Relaxed structures: Cs2VOF5

In Cs2VOF5, every V atom was replaced by As, Nb, Ta or Bi. Each began in the structure of Cs2VOF5, and the atoms and the lattice relaxed within its symmetry.

Cs2VOF5 (I4mm), relaxed in r2SCAN+D3(BJ)-ATM (our DFT code):
{"group": "I4mm", "cell": {"a": 6.237, "c": 9.146}, "sites": [["Cs", "4b", 0, 0.5, 0.0011], ["F", "2a", 0, 0, 0.4558], ["F", "8c", 0.2075, 0.2075, 0.2594], ["O", "2a", 0, 0, 0.0636], ["V", "2a", 0, 0, 0.24]]}

Cs2VOF5 (I4mm), relaxed in vdW-DF-cx (SIESTA):
{"group": "I4mm", "cell": {"a": 6.227, "c": 9.147}, "sites": [["Cs", "4b", 0, 0.5, 0.0022], ["F", "2a", 0, 0, 0.4568], ["F", "8c", 0.2097, 0.2097, 0.259], ["O", "2a", 0, 0, 0.0615], ["V", "2a", 0, 0, 0.2407]]}

Cs2AsOF5 (I4mm), relaxed in PBEsol (our DFT code):
{"group": "I4mm", "cell": {"a": 6.219, "c": 9.418}, "sites": [["As", "2a", 0, 0, 0.2403], ["Cs", "4b", 0, 0.5, 0.0041], ["F", "2a", 0, 0, 0.4349], ["F", "8c", 0.2055, 0.2055, 0.2632], ["O", "2a", 0, 0, 0.0634]]}

Cs2AsOF5 (I4mm), relaxed in r2SCAN+D3(BJ)-ATM (our DFT code):
{"group": "I4mm", "cell": {"a": 6.206, "c": 9.382}, "sites": [["As", "2a", 0, 0, 0.2403], ["Cs", "4b", 0, 0.5, 0.0047], ["F", "2a", 0, 0, 0.4341], ["F", "8c", 0.2044, 0.2044, 0.2629], ["O", "2a", 0, 0, 0.0638]]}

Cs2AsOF5 (I4mm), relaxed in vdW-DF-cx (SIESTA):
{"group": "I4mm", "cell": {"a": 6.25, "c": 9.249}, "sites": [["As", "2a", 0, 0, 0.2382], ["Cs", "4b", 0, 0.5, 0.0064], ["F", "2a", 0, 0, 0.4421], ["F", "8c", 0.2108, 0.2108, 0.2628], ["O", "2a", 0, 0, 0.0552]]}

Cs2NbOF5 (I4mm), relaxed in PBEsol (our DFT code):
{"group": "I4mm", "cell": {"a": 6.27, "c": 9.777}, "sites": [["Cs", "4b", 0, 0.5, 0.4954], ["F", "2a", 0, 0, 0.4548], ["F", "8c", 0.2186, 0.2186, 0.2628], ["Nb", "2a", 0, 0, 0.2415], ["O", "2a", 0, 0, 0.061]]}

Cs2NbOF5 (I4mm), relaxed in r2SCAN+D3(BJ)-ATM (our DFT code):
{"group": "I4mm", "cell": {"a": 6.281, "c": 9.651}, "sites": [["Cs", "4b", 0, 0.5, 0.4983], ["F", "2a", 0, 0, 0.4567], ["F", "8c", 0.2188, 0.2188, 0.2617], ["Nb", "2a", 0, 0, 0.2406], ["O", "2a", 0, 0, 0.0586]]}

Cs2NbOF5 (I4mm), relaxed in vdW-DF-cx (SIESTA):
{"group": "I4mm", "cell": {"a": 6.272, "c": 9.596}, "sites": [["Cs", "4b", 0, 0.5, 0.0003], ["F", "2a", 0, 0, 0.4587], ["F", "8c", 0.2208, 0.2208, 0.2609], ["Nb", "2a", 0, 0, 0.2409], ["O", "2a", 0, 0, 0.0553]]}

Cs2TaOF5 (I4mm), relaxed in PBEsol (our DFT code):
{"group": "I4mm", "cell": {"a": 6.238, "c": 9.944}, "sites": [["Cs", "4b", 0, 0.5, 0.4951], ["F", "2a", 0, 0, 0.4515], ["F", "8c", 0.2192, 0.2192, 0.2635], ["O", "2a", 0, 0, 0.0621], ["Ta", "2a", 0, 0, 0.2416]]}

Cs2TaOF5 (I4mm), relaxed in r2SCAN+D3(BJ)-ATM (our DFT code):
{"group": "I4mm", "cell": {"a": 6.247, "c": 9.813}, "sites": [["Cs", "4b", 0, 0.5, 0.498], ["F", "2a", 0, 0, 0.4531], ["F", "8c", 0.2191, 0.2191, 0.2624], ["O", "2a", 0, 0, 0.0598], ["Ta", "2a", 0, 0, 0.2408]]}

Cs2TaOF5 (I4mm), relaxed in vdW-DF-cx (SIESTA):
{"group": "I4mm", "cell": {"a": 6.242, "c": 9.774}, "sites": [["Cs", "4b", 0, 0.5, 0.0001], ["F", "2a", 0, 0, 0.4548], ["F", "8c", 0.2209, 0.2209, 0.2615], ["O", "2a", 0, 0, 0.0575], ["Ta", "2a", 0, 0, 0.241]]}

Cs2BiOF5 (I4mm), relaxed in r2SCAN+D3(BJ)-ATM (our DFT code):
{"group": "I4mm", "cell": {"a": 6.456, "c": 9.513}, "sites": [["Bi", "2a", 0, 0, 0.2397], ["Cs", "4b", 0, 0.5, 0.4994], ["F", "2a", 0, 0, 0.4545], ["F", "8c", 0.2251, 0.2251, 0.2674], ["O", "2a", 0, 0, 0.0367]]}

Cs2BiOF5 (I4mm), relaxed in vdW-DF-cx (SIESTA):
{"group": "I4mm", "cell": {"a": 6.487, "c": 9.495}, "sites": [["Bi", "2a", 0, 0, 0.239], ["Cs", "4b", 0, 0.5, 0.0003], ["F", "2a", 0, 0, 0.4617], ["F", "8c", 0.2306, 0.2306, 0.267], ["O", "2a", 0, 0, 0.0298]]}

Cs2BiOF5 (I4mm), held on the lattice of Cs2VOF5, relaxed in r2SCAN (our DFT code):
{"group": "I4mm", "cell": {"a": 6.278, "c": 9.206}, "sites": [["Bi", "2a", 0, 0, 0.2387], ["Cs", "4b", 0, 0.5, 0.0031], ["F", "2a", 0, 0, 0.4602], ["F", "8c", 0.2313, 0.2313, 0.2662], ["O", "2a", 0, 0, 0.0294]]}

Cs2BiOF5 (I4mm), held on the lattice of Cs2VOF5, relaxed in PBEsol (our DFT code):
{"group": "I4mm", "cell": {"a": 6.223, "c": 9.216}, "sites": [["Bi", "2a", 0, 0, 0.2389], ["Cs", "4b", 0, 0.5, 0.002], ["F", "2a", 0, 0, 0.4616], ["F", "8c", 0.2339, 0.2339, 0.2664], ["O", "2a", 0, 0, 0.0292]]}

Cs2BiOF5 (I4mm), held on the lattice of Cs2VOF5, relaxed in r2SCAN+D3(BJ)-ATM (our DFT code):
{"group": "I4mm", "cell": {"a": 6.237, "c": 9.145}, "sites": [["Bi", "2a", 0, 0, 0.2385], ["Cs", "4b", 0, 0.5, 0.0037], ["F", "2a", 0, 0, 0.4615], ["F", "8c", 0.2327, 0.2327, 0.266], ["O", "2a", 0, 0, 0.0279]]}

Cs2BiOF5 (I4mm), held on the lattice of Cs2VOF5, relaxed in vdW-DF-cx (SIESTA):
{"group": "I4mm", "cell": {"a": 6.228, "c": 9.145}, "sites": [["Bi", "2a", 0, 0, 0.238], ["Cs", "4b", 0, 0.5, 0.004], ["F", "2a", 0, 0, 0.4686], ["F", "8c", 0.2394, 0.2394, 0.2658], ["O", "2a", 0, 0, 0.0215]]}
